Relaxed structures: W2MoSi6

One point defect at a time was put into W2MoSi6: Si vacancy (next to 3 Mo, 5 Si and 2 W); Si-on-Mo antisite; Mo-on-W antisite. The perfect cell has 36 atoms. Its lattice was held, and the atoms relaxed.

A neutral Si vacancy (next to 3 Mo, 5 Si and 2 W) in W2MoSi6 (C222), 36-atom cell, relaxed in PBEsol (GPAW):
35
Lattice="-6.5975 -4.5793 0 -6.5975 4.5793 0 0 -4.5793 -7.9407" pbc="T T T"
Mo -6.597 -2.29 -7.918
Si -11.031 -5.681 -7.291
Si -4.412 -5.732 -7.27
Si -8.762 -3.478 -7.291
Si -2.186 -3.427 -7.27
Si -6.583 -4.73 -6.547
Si -6.612 0.15 -6.547
W -8.853 -5.72 -5.969
W -10.94 -3.439 -5.969
W -4.401 -3.446 -5.95
W -8.794 -1.134 -5.95
Si -6.597 -2.29 -5.278
Si -4.561 -5.816 -4.663
Si -2.036 -3.343 -4.663
Si -8.798 -3.395 -4.606
Si -4.397 -1.185 -4.606
Mo -6.609 -4.522 -3.935
Mo -6.586 -0.058 -3.935
Si -11.028 -3.403 -3.353
Si -4.354 -3.433 -3.355
Si -2.167 -1.176 -3.353
Si -8.841 -1.146 -3.355
Si -6.597 2.29 -2.847
Si -6.597 -2.29 -2.671
W -8.822 -3.441 -1.98
W -11.005 -1.153 -1.978
W -4.373 -1.138 -1.98
W -8.787 1.153 -1.978
Si -6.607 -4.594 -1.266
Si -6.588 0.014 -1.266
Si -8.797 -1.12 -0.652
Si -10.996 1.12 -0.652
Si -2.192 -1.12 -0.629
Si -4.406 1.12 -0.629
Mo -6.597 -2.29 -0.063

A neutral Si-on-Mo antisite in W2MoSi6 (C222), 36-atom cell, relaxed in PBEsol (GPAW):
{"group": "F222", "cell": {"a": 9.159, "b": 13.195, "c": 15.881}, "sites": [["Mo", "4a", 0, 0, 0], ["Mo", "8i", 0.25, 0.0007, 0.75], ["Si", "4b", 0, 0, 0.5], ["Si", "8g", 0, 0, 0.167], ["Si", "8g", 0, 0, 0.3292], ["Si", "16k", 0.122, 0.1663, 0.7911], ["Si", "16k", 0.1235, 0.1663, 0.2903], ["Si", "16k", 0.1248, 0.163, 0.4594], ["Si", "16k", 0.127, 0.1674, 0.9596], ["Si", "16k", 0.2489, 0.0001, 0.9196], ["W", "16k", 0.1233, 0.166, 0.6257], ["W", "16k", 0.1239, 0.1684, 0.1249]]}
